Monoclinic ZrTaIr2Si4 from first principles

This crystal was modelled from ZrTiIr2Si4 (Pm; itself made from TiSi by substitution) by replacing Ti by Ta.

How was it computed?
Structure relaxed by PBE in the program VASP. Relaxed separately: the machine-learned potential PET-MAD-S 1.6.

Computing times, on virtual CPUs of a shared server
Method | k-points | One run
PBE (VASP) | 8×10×7 | not given
SCAN (GPAW) | 8×10×7 | 9.3 min on 8 CPUs
PET-MAD-S 1.6 | n/a | under 1 s on 1 CPU
One run is the wall time to compute the 8-atom cell from scratch, at fixed geometry with those k-points, plus any analysis of its bands, orbitals and charges, which differs between methods.

The density of states is a broadened average over interpolated bands, and can be 20% or more from the value at the Fermi level itself.

Where are the atoms?
The crystal is monoclinic (Pm). Its primitive cell in fractional coordinates:
a, b, c = 5.352, 3.869, 6.261 Å; α, β, γ = 90°, 77.31°, 90°
Si 0.8466 0.5 0.5543
Si 0.2 0 0.4594
Si 0.1812 0 0.9941
Si 0.6474 0.5 0.9872
Ta 0.3359 0.5 0.706
Zr 0.7073 0 0.2916
Ir 0.861 0 0.7815
Ir 0.2206 0.5 0.2259

What is known of its stability?
At 0 K, PET-MAD-S 1.6 finds no imaginary vibration in a supercell of 64 atoms.

What does the calculation predict?
Formation energy (eV/atom): PBE gives −0.581, PET-MAD-S 1.6 gives −0.607
Volume per atom (Å³): PBE gives 15.81, PET-MAD-S 1.6 gives 15.44
Bulk modulus (GPa): PET-MAD-S 1.6 gives 165
Density of states at E_F (states/eV per atom): PBE gives 0.27

It has no band gap in PBE, and the states at the Fermi level are mainly Ir d, Zr d and Ta d.